Relaxed structures: Yb3AuIn3Ge2

Films of Yb3AuIn3Ge2 with (10-10) faces were cut to different thicknesses. Each has the bulk's composition, and bare surfaces. The in-plane lattice was held at the bulk's, and all atoms relaxed.

Yb3AuIn3Ge2 (P-62m), relaxed in r2SCAN:
{"group": "P-62m", "cell": {"a": 7.343, "c": 4.395}, "sites": [["Au", "1a", 0, 0, 0], ["Ge", "2d", "1/3", "2/3", 0.5], ["In", "3g", 0, 0.2497, 0.5], ["Yb", "3f", 0, 0.5825, 0]]}

Yb3AuIn3Ge2 (P-62m), relaxed in PBEsol:
{"group": "P-62m", "cell": {"a": 7.274, "c": 4.35}, "sites": [["Au", "1a", 0, 0, 0], ["Ge", "2d", "1/3", "2/3", 0.5], ["In", "3g", 0, 0.2499, 0.5], ["Yb", "3f", 0, 0.5819, 0]]}

The (10-10) surface of Yb3AuIn3Ge2 (P-62m), 6.3 Å film, relaxed in r2SCAN:
9
Lattice="7.3428 0 0 0 4.3958 0 0 0 18.2678" pbc="T T F"
Yb 2.041 0 6.582
Ge 0.088 2.198 6.965
In 4.627 2.198 7.336
Au 3.69 0 9.134
Yb 6.714 0 9.134
In 1.784 2.198 9.134
In 4.627 2.198 10.931
Ge 0.088 2.198 11.303
Yb 2.041 0 11.686

The (10-10) surface of Yb3AuIn3Ge2 (P-62m), 6.3 Å film, relaxed in PBEsol:
9
Lattice="7.2741 0 0 0 4.3504 0 0 0 18.2678" pbc="T T F"
Yb 2.035 0 6.6
Ge 0.079 2.175 6.962
In 4.575 2.175 7.376
Au 3.654 0 9.134
Yb 6.658 0 9.134
In 1.771 2.175 9.134
In 4.575 2.175 10.891
Ge 0.079 2.175 11.306
Yb 2.035 0 11.668

The (10-10) surface of Yb3AuIn3Ge2 (P-62m), 12.6 Å film, relaxed in r2SCAN:
18
Lattice="7.3428 0 0 0 4.3958 0 0 0 24.5673" pbc="T T F"
Yb 2.006 0 6.614
Ge 0.071 2.198 7.04
In 4.62 2.198 7.312
Au 3.665 0 9.122
Yb 6.724 0 9.063
In 1.809 2.198 9.16
In 4.628 2.198 10.624
Ge 0.021 2.198 11.301
Yb 2.156 0 11.77
Yb 5.828 0 12.798
Ge 3.693 2.198 13.266
In 0.957 2.198 13.943
Au 7.336 0 15.445
In 5.481 2.198 15.408
Yb 3.052 0 15.505
In 0.948 2.198 17.256
Ge 3.742 2.198 17.527
Yb 5.677 0 17.954

The (10-10) surface of Yb3AuIn3Ge2 (P-62m), 12.6 Å film, relaxed in PBEsol:
18
Lattice="7.2741 0 0 0 4.3504 0 0 0 24.5673" pbc="T T F"
Yb 1.988 0 6.656
Ge 0.057 2.175 7.068
In 4.561 2.175 7.363
Au 3.634 0 9.142
Yb 6.668 0 9.103
In 1.796 2.175 9.181
In 4.59 2.175 10.642
Ge 0.025 2.175 11.306
Yb 2.139 0 11.776
Yb 5.776 0 12.791
Ge 3.662 2.175 13.261
In 0.953 2.175 13.925
Au 7.271 0 15.425
In 5.433 2.175 15.386
Yb 3.031 0 15.464
In 0.924 2.175 17.204
Ge 3.694 2.175 17.499
Yb 5.625 0 17.912

The (10-10) surface of Yb3AuIn3Ge2 (P-62m), 18.9 Å film, relaxed in r2SCAN:
27
Lattice="7.3428 0 0 0 4.3958 0 0 0 30.8668" pbc="T T F"
Yb 2.011 0 6.584
Ge 0.065 2.198 7.014
In 4.609 2.198 7.265
Yb 6.715 0 9.032
Au 3.663 0 9.104
In 1.809 2.198 9.128
In 4.611 2.198 10.605
Ge 0.01 2.198 11.245
Yb 2.15 0 11.745
Yb 5.816 0 12.765
Ge 3.693 2.198 13.299
In 0.934 2.198 13.857
Au 0.006 0 15.433
Yb 3.081 0 15.433
In 5.513 2.198 15.433
In 0.934 2.198 17.01
Ge 3.693 2.198 17.568
Yb 5.816 0 18.102
Yb 2.15 0 19.122
Ge 0.01 2.198 19.622
In 4.611 2.198 20.262
In 1.809 2.198 21.739
Au 3.663 0 21.763
Yb 6.715 0 21.835
In 4.609 2.198 23.602
Ge 0.065 2.198 23.853
Yb 2.011 0 24.283

The (10-10) surface of Yb3AuIn3Ge2 (P-62m), 18.9 Å film, relaxed in PBEsol:
27
Lattice="7.2741 0 0 0 4.3504 0 0 0 30.8668" pbc="T T F"
Yb 1.989 0 6.655
Ge 0.049 2.175 7.072
In 4.547 2.175 7.349
Yb 6.658 0 9.1
Au 3.628 0 9.152
In 1.793 2.175 9.178
In 4.571 2.175 10.651
Ge 0.011 2.175 11.278
Yb 2.132 0 11.781
Yb 5.764 0 12.789
Ge 3.664 2.175 13.314
In 0.932 2.175 13.868
Au 0.012 0 15.433
Yb 3.064 0 15.433
In 5.464 2.175 15.433
In 0.932 2.175 16.999
Ge 3.664 2.175 17.552
Yb 5.764 0 18.078
Yb 2.132 0 19.086
Ge 0.011 2.175 19.589
In 4.571 2.175 20.216
Au 3.628 0 21.715
In 1.793 2.175 21.689
Yb 6.658 0 21.767
In 4.547 2.175 23.518
Ge 0.049 2.175 23.795
Yb 1.989 0 24.212
